Relaxed structures: Zr3Ir4

In Zr3Ir4, one Ir atom in 16 (14-fold site) was replaced by Mn, Zn or Au. All runs used one cell of 28 atoms, in which the atoms and the lattice relaxed.

Zr3Ir4 (R-3), relaxed in r2SCAN (VASP):
{"group": "R-3", "cell": {"a": 12.298, "c": 5.576}, "sites": [["Ir", "3a", 0, 0, 0], ["Ir", "3b", 0, 0, 0.5], ["Ir", "18f", 0.0416, 0.7904, 0.722], ["Zr", "18f", 0.0386, 0.8209, 0.2297]]}

Zr3Ir4 (R-3), relaxed in PBEsol (VASP):
{"group": "R-3", "cell": {"a": 12.201, "c": 5.539}, "sites": [["Ir", "3a", 0, 0, 0], ["Ir", "3b", 0, 0, 0.5], ["Ir", "18f", 0.0435, 0.7909, 0.7183], ["Zr", "18f", 0.0398, 0.8215, 0.2269]]}

Mn substituting for Ir (14-fold site) in Zr3Ir4 (R-3), 1 in 16, spin-polarized, relaxed in r2SCAN (VASP):
{"group": "R-3", "cell": {"a": 12.266, "c": 11.251}, "sites": [["Ir", "3a", 0, 0, 0], ["Ir", "6c", 0, 0, 0.2625], ["Ir", "18f", 0.0456, 0.239, 0.4112], ["Ir", "18f", 0.0499, 0.267, 0.902], ["Mn", "3b", 0, 0, 0.5], ["Zr", "18f", 0.0411, 0.2322, 0.6573], ["Zr", "18f", 0.0444, 0.2134, 0.1409]]}

Mn substituting for Ir (14-fold site) in Zr3Ir4 (R-3), 1 in 16, spin-polarized, relaxed in PBEsol (VASP):
{"group": "R-3", "cell": {"a": 12.171, "c": 11.159}, "sites": [["Ir", "3a", 0, 0, 0], ["Ir", "6c", 0, 0, 0.2649], ["Ir", "18f", 0.046, 0.2399, 0.4109], ["Ir", "18f", 0.0505, 0.2659, 0.9031], ["Mn", "3b", 0, 0, 0.5], ["Zr", "18f", 0.0417, 0.2321, 0.6567], ["Zr", "18f", 0.0447, 0.2136, 0.1425]]}

Zn substituting for Ir (14-fold site) in Zr3Ir4 (R-3), 1 in 16, relaxed in r2SCAN (VASP):
{"group": "R-3", "cell": {"a": 12.27, "c": 11.208}, "sites": [["Ir", "3a", 0, 0, 0], ["Ir", "6c", 0, 0, 0.2637], ["Ir", "18f", 0.046, 0.2411, 0.41], ["Ir", "18f", 0.0496, 0.2662, 0.9014], ["Zn", "3b", 0, 0, 0.5], ["Zr", "18f", 0.0411, 0.2311, 0.6558], ["Zr", "18f", 0.0439, 0.2132, 0.141]]}

Zn substituting for Ir (14-fold site) in Zr3Ir4 (R-3), 1 in 16, relaxed in PBEsol (VASP):
{"group": "R-3", "cell": {"a": 12.191, "c": 11.114}, "sites": [["Ir", "3a", 0, 0, 0], ["Ir", "6c", 0, 0, 0.2638], ["Ir", "18f", 0.0458, 0.2425, 0.4083], ["Ir", "18f", 0.0497, 0.2642, 0.901], ["Zn", "3b", 0, 0, 0.5], ["Zr", "18f", 0.0416, 0.231, 0.6546], ["Zr", "18f", 0.0439, 0.214, 0.1419]]}

Au substituting for Ir (14-fold site) in Zr3Ir4 (R-3), 1 in 16, relaxed in r2SCAN (VASP):
{"group": "R-3", "cell": {"a": 12.327, "c": 11.172}, "sites": [["Au", "3b", 0, 0, 0.5], ["Ir", "3a", 0, 0, 0], ["Ir", "6c", 0, 0, 0.2508], ["Ir", "18f", 0.0411, 0.2504, 0.3921], ["Ir", "18f", 0.0435, 0.2534, 0.8902], ["Zr", "18f", 0.0396, 0.2239, 0.6419], ["Zr", "18f", 0.0403, 0.2173, 0.1371]]}

Au substituting for Ir (14-fold site) in Zr3Ir4 (R-3), 1 in 16, relaxed in PBEsol (VASP):
{"group": "R-3", "cell": {"a": 12.234, "c": 11.093}, "sites": [["Au", "3b", 0, 0, 0.5], ["Ir", "3a", 0, 0, 0], ["Ir", "6c", 0, 0, 0.251], ["Ir", "18f", 0.0425, 0.2512, 0.393], ["Ir", "18f", 0.0449, 0.2542, 0.8915], ["Zr", "18f", 0.0406, 0.2242, 0.6424], ["Zr", "18f", 0.0412, 0.2178, 0.138]]}
